Relaxed structures: Li2TaNbO6

Biaxial strain was applied to Li2TaNbO6 in the (10-10) plane. Positive strain is tensile. Indices refer to the conventional cell of the ordered crystal (R-3). The atoms and the rest of the lattice relaxed, so that the only stress is the imposed one.

Li2TaNbO6 (R-3), -2% biaxial strain in the (10-10) plane, relaxed in PBE (VASP):
{"group": "P-1", "cell": {"a": 5.106, "b": 5.236, "c": 5.401, "alpha": 62.03, "beta": 61.8, "gamma": 60.84}, "sites": [["Li", "2i", 0.2788, 0.2756, 0.1744], ["Nb", "1a", 0, 0, 0], ["O", "2i", 0.125, 0.7443, 0.7553], ["O", "2i", 0.2571, 0.6273, 0.2397], ["O", "2i", 0.3754, 0.1275, 0.7537], ["Ta", "1h", 0.5, 0.5, 0.5]]}

Li2TaNbO6 (R-3), -1% biaxial strain in the (10-10) plane, relaxed in PBE (VASP):
{"group": "P-1", "cell": {"a": 5.158, "b": 5.222, "c": 5.456, "alpha": 61.9, "beta": 61.79, "gamma": 60.41}, "sites": [["Li", "2i", 0.2777, 0.2767, 0.171], ["Nb", "1a", 0, 0, 0], ["O", "2i", 0.1275, 0.7435, 0.7562], ["O", "2i", 0.2569, 0.6284, 0.2417], ["O", "2i", 0.3729, 0.1286, 0.7557], ["Ta", "1h", 0.5, 0.5, 0.5]]}

Li2TaNbO6 (R-3), +1% biaxial strain in the (10-10) plane, relaxed in PBE (VASP):
{"group": "P-1", "cell": {"a": 5.2, "b": 5.201, "c": 5.529, "alpha": 62.4, "beta": 62.4, "gamma": 60.79}, "sites": [["Li", "2i", 0.2775, 0.2796, 0.1652], ["Nb", "1a", 0, 0, 0], ["O", "2i", 0.1325, 0.3675, 0.7578], ["O", "2i", 0.2575, 0.867, 0.244], ["O", "2i", 0.3676, 0.743, 0.758], ["Ta", "1h", 0.5, 0.5, 0.5]]}

Li2TaNbO6 (R-3), +2% biaxial strain in the (10-10) plane, relaxed in PBE (VASP):
{"group": "P-1", "cell": {"a": 5.192, "b": 5.193, "c": 5.548, "alpha": 62.99, "beta": 62.99, "gamma": 61.56}, "sites": [["Li", "2i", 0.2788, 0.2818, 0.1614], ["Nb", "1a", 0, 0, 0], ["O", "2i", 0.1352, 0.3646, 0.7587], ["O", "2i", 0.2581, 0.8639, 0.2446], ["O", "2i", 0.365, 0.7431, 0.7588], ["Ta", "1h", 0.5, 0.5, 0.5]]}

Li2TaNbO6 (R-3), +2% biaxial strain in the (10-10) plane, other dimensions held, relaxed in PBE (VASP):
{"group": "P-1", "cell": {"a": 5.237, "b": 5.237, "c": 5.588, "alpha": 62.37, "beta": 62.37, "gamma": 60.99}, "sites": [["Li", "2i", 0.2802, 0.2796, 0.1628], ["Nb", "1a", 0, 0, 0], ["O", "2i", 0.1366, 0.3634, 0.7581], ["O", "2i", 0.2593, 0.8612, 0.2423], ["O", "2i", 0.3622, 0.7436, 0.7572], ["Ta", "1h", 0.5, 0.5, 0.5]]}
